Relaxed structures: ZnO2

Biaxial strain was applied to ZnO2 in the (110) plane. Positive strain is tensile. The atoms and the rest of the lattice relaxed, so that the only stress is the imposed one.

ZnO2 (Pa-3), relaxed in PBEsol+D3 (SIESTA):
{"group": "Pa-3", "cell": {"a": 4.853}, "sites": [["O", "8c", 0.0884, 0.5884, 0.9116], ["Zn", "4a", 0, 0, 0]]}

ZnO2 (Pa-3), -0.5% biaxial strain in the (110) plane, relaxed in r2SCAN (our DFT code):
{"group": "P2_1/c", "cell": {"a": 4.872, "b": 4.848, "c": 4.872, "beta": 90.55}, "sites": [["O", "4e", 0.0883, 0.0877, 0.5884], ["O", "4e", 0.4127, 0.5881, 0.5873], ["Zn", "2a", 0, 0, 0], ["Zn", "2d", 0.5, 0, 0.5]]}

ZnO2 (Pa-3), -0.5% biaxial strain in the (110) plane, relaxed in PBEsol (our DFT code):
{"group": "P2_1/c", "cell": {"a": 4.868, "b": 4.844, "c": 4.868, "beta": 90.55}, "sites": [["O", "4e", 0.0881, 0.0874, 0.5882], ["O", "4e", 0.413, 0.5879, 0.5871], ["Zn", "2a", 0, 0, 0], ["Zn", "2d", 0.5, 0, 0.5]]}

ZnO2 (Pa-3), -0.5% biaxial strain in the (110) plane, relaxed in r2SCAN+D4 (our DFT code):
{"group": "P2_1/c", "cell": {"a": 4.858, "b": 4.835, "c": 4.858, "beta": 90.55}, "sites": [["O", "4e", 0.0885, 0.0878, 0.5886], ["O", "4e", 0.4125, 0.5883, 0.5875], ["Zn", "2a", 0, 0, 0], ["Zn", "2d", 0.5, 0, 0.5]]}

ZnO2 (Pa-3), -0.5% biaxial strain in the (110) plane, relaxed in PBEsol+D3 (SIESTA):
{"group": "P2_1/c", "cell": {"a": 4.851, "b": 4.829, "c": 4.851, "beta": 90.53}, "sites": [["O", "4e", 0.089, 0.0882, 0.5891], ["O", "4e", 0.4121, 0.5888, 0.588], ["Zn", "2a", 0, 0, 0], ["Zn", "2d", 0.5, 0, 0.5]]}

ZnO2 (Pa-3), +0.5% biaxial strain in the (110) plane, relaxed in r2SCAN (our DFT code):
{"group": "P2_1/c", "cell": {"a": 4.874, "b": 4.897, "c": 4.874, "beta": 90.54}, "sites": [["O", "4e", 0.0872, 0.5878, 0.9129], ["O", "4e", 0.4118, 0.0874, 0.9118], ["Zn", "2a", 0, 0, 0], ["Zn", "2d", 0.5, 0, 0.5]]}

ZnO2 (Pa-3), +0.5% biaxial strain in the (110) plane, relaxed in PBEsol (our DFT code):
{"group": "P2_1/c", "cell": {"a": 4.87, "b": 4.893, "c": 4.87, "beta": 90.54}, "sites": [["O", "4e", 0.087, 0.5876, 0.9131], ["O", "4e", 0.412, 0.0871, 0.9121], ["Zn", "2a", 0, 0, 0], ["Zn", "2d", 0.5, 0, 0.5]]}

ZnO2 (Pa-3), +0.5% biaxial strain in the (110) plane, relaxed in r2SCAN+D4 (our DFT code):
{"group": "P2_1/c", "cell": {"a": 4.861, "b": 4.883, "c": 4.861, "beta": 90.54}, "sites": [["O", "4e", 0.0874, 0.588, 0.9127], ["O", "4e", 0.4116, 0.0876, 0.9117], ["Zn", "2a", 0, 0, 0], ["Zn", "2d", 0.5, 0, 0.5]]}

ZnO2 (Pa-3), +0.5% biaxial strain in the (110) plane, relaxed in PBEsol+D3 (SIESTA):
{"group": "P2_1/c", "cell": {"a": 4.853, "b": 4.877, "c": 4.853, "beta": 90.56}, "sites": [["O", "4e", 0.0878, 0.0886, 0.4123], ["O", "4e", 0.4111, 0.5881, 0.4112], ["Zn", "2a", 0, 0, 0], ["Zn", "2d", 0.5, 0, 0.5]]}

ZnO2 (Pa-3), +1% biaxial strain in the (110) plane, relaxed in r2SCAN (our DFT code):
{"group": "P2_1/c", "cell": {"a": 4.876, "b": 4.921, "c": 4.876, "beta": 91.06}, "sites": [["O", "4e", 0.0867, 0.5879, 0.9135], ["O", "4e", 0.4113, 0.0871, 0.9114], ["Zn", "2a", 0, 0, 0], ["Zn", "2d", 0.5, 0, 0.5]]}

ZnO2 (Pa-3), +1% biaxial strain in the (110) plane, relaxed in PBEsol (our DFT code):
{"group": "P2_1/c", "cell": {"a": 4.872, "b": 4.917, "c": 4.872, "beta": 91.07}, "sites": [["O", "4e", 0.0864, 0.5876, 0.9137], ["O", "4e", 0.4115, 0.0868, 0.9117], ["Zn", "2a", 0, 0, 0], ["Zn", "2d", 0.5, 0, 0.5]]}

ZnO2 (Pa-3), +1% biaxial strain in the (110) plane, relaxed in r2SCAN+D4 (our DFT code):
{"group": "P2_1/c", "cell": {"a": 4.863, "b": 4.908, "c": 4.863, "beta": 91.07}, "sites": [["O", "4e", 0.0868, 0.5881, 0.9134], ["O", "4e", 0.4111, 0.0873, 0.9113], ["Zn", "2a", 0, 0, 0], ["Zn", "2d", 0.5, 0, 0.5]]}

ZnO2 (Pa-3), +1% biaxial strain in the (110) plane, relaxed in PBEsol+D3 (SIESTA):
{"group": "P2_1/c", "cell": {"a": 4.853, "b": 4.902, "c": 4.853, "beta": 91.16}, "sites": [["O", "4e", 0.0871, 0.0888, 0.4131], ["O", "4e", 0.4106, 0.5879, 0.4107], ["Zn", "2a", 0, 0, 0], ["Zn", "2d", 0.5, 0, 0.5]]}

ZnO2 (Pa-3), +1% biaxial strain in the (110) plane, other dimensions held, relaxed in r2SCAN (our DFT code):
{"group": "P2_1/c", "cell": {"a": 4.897, "b": 4.921, "c": 4.897, "beta": 90.57}, "sites": [["O", "4e", 0.087, 0.5876, 0.9131], ["O", "4e", 0.412, 0.0871, 0.912], ["Zn", "2a", 0, 0, 0], ["Zn", "2d", 0.5, 0, 0.5]]}

ZnO2 (Pa-3), +1% biaxial strain in the (110) plane, other dimensions held, relaxed in PBEsol (our DFT code):
{"group": "P2_1/c", "cell": {"a": 4.893, "b": 4.917, "c": 4.893, "beta": 90.57}, "sites": [["O", "4e", 0.0867, 0.5873, 0.9134], ["O", "4e", 0.4122, 0.0868, 0.9123], ["Zn", "2a", 0, 0, 0], ["Zn", "2d", 0.5, 0, 0.5]]}

ZnO2 (Pa-3), +1% biaxial strain in the (110) plane, other dimensions held, relaxed in r2SCAN+D4 (our DFT code):
{"group": "P2_1/c", "cell": {"a": 4.884, "b": 4.908, "c": 4.884, "beta": 90.57}, "sites": [["O", "4e", 0.0871, 0.5877, 0.913], ["O", "4e", 0.4118, 0.0873, 0.9119], ["Zn", "2a", 0, 0, 0], ["Zn", "2d", 0.5, 0, 0.5]]}

ZnO2 (Pa-3), +1% biaxial strain in the (110) plane, other dimensions held, relaxed in PBEsol+D3 (SIESTA):
{"group": "P2_1/c", "cell": {"a": 4.877, "b": 4.902, "c": 4.877, "beta": 90.57}, "sites": [["O", "4e", 0.0875, 0.5883, 0.9126], ["O", "4e", 0.4114, 0.0879, 0.9115], ["Zn", "2a", 0, 0, 0], ["Zn", "2d", 0.5, 0, 0.5]]}
